Relaxed structures: La3FeBi

In La3FeBi, a fraction x of the Fe atoms was replaced by Ru. Every composition used one cell of 10 atoms with 2 of these sites, and the atoms and the lattice relaxed.

La3FeBi (R3m), relaxed in AM05 (VASP):
{"group": "R3m", "cell": {"a": 7.337, "c": 9.039}, "sites": [["Bi", "3a", 0, 0, 0.6636], ["Fe", "3a", 0, 0, 0.1453], ["La", "9b", 0.0012, 0.5006, 0.6663]]}

La3FeBi (R3m), relaxed in MS-B86bl (VASP):
{"group": "R3m", "cell": {"a": 7.431, "c": 9.13}, "sites": [["Bi", "3a", 0, 0, 0.3371], ["Fe", "3a", 0, 0, 0.8498], ["La", "9b", 0.1672, 0.3344, 0.6684]]}

La3FeBi (R3m), relaxed in HSEsol+SOC (our DFT code):
{"group": "R3m", "cell": {"a": 7.31, "c": 9.113}, "sites": [["Bi", "3a", 0, 0, 0.3362], ["Fe", "3a", 0, 0, 0.8638], ["La", "9b", 0.1691, 0.3381, 0.664]]}

La6FeRuBi2 (R3m), relaxed in AM05 (VASP):
{"group": "R3m", "cell": {"a": 7.477, "c": 18.368}, "sites": [["Bi", "3a", 0, 0, 0.1686], ["Bi", "3a", 0, 0, 0.6689], ["Fe", "3a", 0, 0, 0.4277], ["La", "9b", 0.0073, 0.5037, 0.1665], ["La", "9b", 0.1702, 0.3403, 0.0024], ["Ru", "3a", 0, 0, 0.9202]]}

La6FeRuBi2 (R3m), relaxed in r2SCAN (our DFT code):
{"group": "R3m", "cell": {"a": 7.568, "c": 18.643}, "sites": [["Bi", "3a", 0, 0, 0.3311], ["Bi", "3a", 0, 0, 0.8311], ["Fe", "3a", 0, 0, 0.5726], ["La", "9b", 0.0064, 0.5032, 0.3317], ["La", "9b", 0.1703, 0.3407, 0.1678], ["Ru", "3a", 0, 0, 0.0747]]}

La6FeRuBi2 (R3m), relaxed in HSE06 (our DFT code):
{"group": "R3m", "cell": {"a": 7.559, "c": 18.627}, "sites": [["Bi", "3a", 0, 0, 0.1689], ["Bi", "3a", 0, 0, 0.6688], ["Fe", "3a", 0, 0, 0.4261], ["La", "9b", 0.0078, 0.5039, 0.1655], ["La", "9b", 0.1695, 0.339, 0.0018], ["Ru", "3a", 0, 0, 0.9264]]}

La6FeRuBi2 (R3m), relaxed in HSEsol+SOC (our DFT code):
{"group": "R3m", "cell": {"a": 7.471, "c": 18.414}, "sites": [["Bi", "3a", 0, 0, 0.1687], ["Bi", "3a", 0, 0, 0.6687], ["Fe", "3a", 0, 0, 0.428], ["La", "9b", 0.0084, 0.5042, 0.1656], ["La", "9b", 0.1698, 0.3395, 0.0017], ["Ru", "3a", 0, 0, 0.9249]]}

La3RuBi (R3m), relaxed in PBEsol (our DFT code):
{"group": "R3m", "cell": {"a": 7.616, "c": 9.331}, "sites": [["Bi", "3a", 0, 0, 0.6616], ["La", "9b", 0.167, 0.334, 0.996], ["Ru", "3a", 0, 0, 0.1583]]}

La3RuBi (R3m), relaxed in r2SCAN (our DFT code):
{"group": "R3m", "cell": {"a": 7.712, "c": 9.462}, "sites": [["Bi", "3a", 0, 0, 0.3387], ["La", "9b", 0.0011, 0.5006, 0.3357], ["Ru", "3a", 0, 0, 0.8462]]}

La3RuBi (R3m), relaxed in MS-B86bl (VASP):
{"group": "R3m", "cell": {"a": 7.713, "c": 9.447}, "sites": [["Bi", "3a", 0, 0, 0.6616], ["La", "9b", 0.1669, 0.3338, 0.9957], ["Ru", "3a", 0, 0, 0.1592]]}

La3RuBi (R3m), relaxed in HSEsol+SOC (our DFT code):
{"group": "R3m", "cell": {"a": 7.626, "c": 9.369}, "sites": [["Bi", "3a", 0, 0, 0.6614], ["La", "9b", 0.1672, 0.3343, 0.9983], ["Ru", "3a", 0, 0, 0.1515]]}
